Relaxed structures: HfZrC2

In HfZrC2, every Zr atom was replaced by Ti or Ta. Each began in the structure of HfZrC2, and the atoms and the lattice relaxed within its symmetry.

HfZrC2 (Cm), relaxed in r2SCAN (VASP):
{"group": "Cm", "cell": {"a": 10.451, "b": 4.673, "c": 6.609, "beta": 108.42}, "sites": [["C", "2a", 0.1655, 0, 0.8345], ["C", "2a", 0.1657, 0, 0.3311], ["C", "2a", 0.3355, 0.5, 0.1678], ["C", "2a", 0.3355, 0.5, 0.6678], ["C", "2a", 0.4988, 0, 0.0011], ["C", "2a", 0.499, 0, 0.4978], ["Hf", "2a", 0.0001, 0, 0.4996], ["Hf", "2a", 0.3333, 0, 0.1667], ["Hf", "2a", 0.4999, 0.5, 0.0004], ["Zr", "2a", 0.1666, 0.5, 0.8338], ["Zr", "2a", 0.1668, 0.5, 0.3329], ["Zr", "2a", 0.3333, 0, 0.6667]]}

HfZrC2 (Cm), relaxed in PBE (VASP):
{"group": "Cm", "cell": {"a": 10.462, "b": 4.678, "c": 6.618, "beta": 108.43}, "sites": [["C", "2a", 0.1657, 0, 0.8343], ["C", "2a", 0.1658, 0, 0.3315], ["C", "2a", 0.3351, 0.5, 0.1676], ["C", "2a", 0.3352, 0.5, 0.6676], ["C", "2a", 0.499, 0, 0.0009], ["C", "2a", 0.4992, 0, 0.4981], ["Hf", "2a", 0.0001, 0, 0.4997], ["Hf", "2a", 0.3333, 0, 0.1666], ["Hf", "2a", 0.4999, 0.5, 0.0003], ["Zr", "2a", 0.1666, 0.5, 0.8337], ["Zr", "2a", 0.1668, 0.5, 0.3331], ["Zr", "2a", 0.3333, 0, 0.6666]]}

HfTiC2 (Cm), relaxed in PBE (VASP):
{"group": "Cm", "cell": {"a": 10.058, "b": 4.515, "c": 6.371, "beta": 108.42}, "sites": [["C", "2a", 0.0027, 0.5, 0.9957], ["C", "2a", 0.0032, 0.5, 0.5066], ["C", "2a", 0.1698, 0, 0.83], ["C", "2a", 0.1698, 0, 0.34], ["C", "2a", 0.3269, 0.5, 0.6633], ["C", "2a", 0.3279, 0.5, 0.1642], ["Hf", "2a", 0.0001, 0, 0.9979], ["Hf", "2a", 0.0002, 0, 0.502], ["Hf", "2a", 0.3334, 0, 0.1666], ["Ti", "2a", 0.1662, 0.5, 0.8307], ["Ti", "2a", 0.1678, 0.5, 0.3369], ["Ti", "2a", 0.332, 0, 0.6662]]}

HfTaC2 (Cm), relaxed in PBE (VASP):
{"group": "Cm", "cell": {"a": 10.193, "b": 4.545, "c": 6.448, "beta": 108.46}, "sites": [["C", "2a", 0.1698, 0, 0.3349], ["C", "2a", 0.1706, 0, 0.8354], ["C", "2a", 0.3316, 0.5, 0.6625], ["C", "2a", 0.3317, 0.5, 0.169], ["C", "2a", 0.4981, 0, 0.4959], ["C", "2a", 0.4982, 0, 0.0024], ["Hf", "2a", 0.0015, 0, 0.5], ["Hf", "2a", 0.1658, 0.5, 0.833], ["Hf", "2a", 0.4997, 0.5, 0.0004], ["Ta", "2a", 0.1648, 0.5, 0.3322], ["Ta", "2a", 0.3332, 0, 0.1675], ["Ta", "2a", 0.3351, 0, 0.6668]]}

HfTaC2 (Cm), held on the lattice of HfZrC2, relaxed in r2SCAN (VASP):
{"group": "Cm", "cell": {"a": 10.451, "b": 4.673, "c": 6.609, "beta": 108.42}, "sites": [["C", "2a", 0.0017, 0.5, 0.997], ["C", "2a", 0.0022, 0.5, 0.5046], ["C", "2a", 0.1682, 0, 0.8308], ["C", "2a", 0.1686, 0, 0.3377], ["C", "2a", 0.3292, 0.5, 0.1645], ["C", "2a", 0.3301, 0.5, 0.6651], ["Hf", "2a", 0.0002, 0, 0.9993], ["Hf", "2a", 0.334, 0, 0.1669], ["Hf", "2a", 0.4986, 0.5, 0.5002], ["Ta", "2a", 0.1648, 0.5, 0.3335], ["Ta", "2a", 0.1667, 0.5, 0.8321], ["Ta", "2a", 0.3358, 0, 0.6683]]}

HfTaC2 (Cm), held on the lattice of HfZrC2, relaxed in PBE (VASP):
{"group": "Cm", "cell": {"a": 10.462, "b": 4.678, "c": 6.618, "beta": 108.43}, "sites": [["C", "2a", 0.0018, 0.5, 0.9971], ["C", "2a", 0.0022, 0.5, 0.5047], ["C", "2a", 0.1684, 0, 0.8308], ["C", "2a", 0.1687, 0, 0.338], ["C", "2a", 0.329, 0.5, 0.1644], ["C", "2a", 0.3299, 0.5, 0.6649], ["Hf", "2a", 0.0002, 0, 0.9993], ["Hf", "2a", 0.334, 0, 0.1669], ["Hf", "2a", 0.4987, 0.5, 0.5003], ["Ta", "2a", 0.165, 0.5, 0.3336], ["Ta", "2a", 0.1667, 0.5, 0.8322], ["Ta", "2a", 0.3354, 0, 0.668]]}
